Crystal record: Sc4ZrAu (P4/mmm)

This crystal was derived from Sc4ZrAg (P4/mmm) by replacing Ag by Au.

Method
The geometry is from r2SCAN (our DFT code, 500 eV cutoff) under symmetry constraints. Values from the hybrid HSE06 (our DFT code), PBEsol (our DFT code) and the machine-learned potential PET-OMat-S follow a separate relaxation.

Computing times, on virtual CPUs of a shared Intel Xeon server
Method | k-points | One run
r2SCAN (our DFT code) | 12×12×3 | 72 s on 1 CPU
r2SCAN (VASP) | 12×12×3 | not given
PBEsol (our DFT code) | 12×12×3 | 46 s on 1 CPU
MS1 (VASP) | 12×12×3 | not given
r2SCAN+SOC (our DFT code) | 12×12×3 | 1.9 min on 4 CPUs
HSE06 (our DFT code) | 10×10×3 | 59 s on 6 CPUs
PET-OMat-S | n/a | under 1 s on 1 CPU
One run is the wall time to compute the 6-atom cell from scratch, at fixed geometry with those k-points, plus any analysis of its bands, orbitals and charges, which differs between methods.

HSE06 tends to make a metal's bands too wide and its moments too large, so a GGA is often nearer to measurement. The density of states is a broadened average over interpolated bands, and can be 20% or more from the value at the Fermi level itself.

Properties
Formation energy (eV/atom): r2SCAN gives −0.253, HSE06 gives −0.244, PBEsol gives −0.239, PET-OMat-S gives −0.236
Volume per atom (Å³): r2SCAN gives 23.03, HSE06 gives 23.34, PBEsol gives 21.99, PET-OMat-S gives 22.92
Bulk modulus (GPa): HSE06 gives 68, PBEsol gives 69, PET-OMat-S gives 67
Density of states at E_F (states/eV per atom): r2SCAN gives 1.36, HSE06 gives 0.85, PBEsol gives 1.44
Shear modulus (GPa): HSE06 gives 38, PBEsol gives 32, PET-OMat-S gives 27
Debye temperature from elasticity (K): HSE06 gives 304, PBEsol gives 277, PET-OMat-S gives 255
Highest phonon at Γ (cm⁻¹): HSE06 gives 199, PBEsol gives 195, PET-OMat-S gives 205

It has no band gap in r2SCAN, and the states at the Fermi level are mainly Sc d. It has none in HSE06 either.

Stability
At 0 K, PBEsol finds no imaginary vibration at the zone centre.

Structure
The crystal is tetragonal (P4/mmm). Its primitive cell in extended XYZ format, in Å:
6
Lattice="-3.2439 0 0 0 -3.2439 0 0 0 13.1291" pbc="T T T"
Sc 0 0 4.774
Sc 0 0 8.355
Sc -1.622 -1.622 2.238
Sc -1.622 -1.622 10.891
Zr 0 0 0
Au -1.622 -1.622 6.565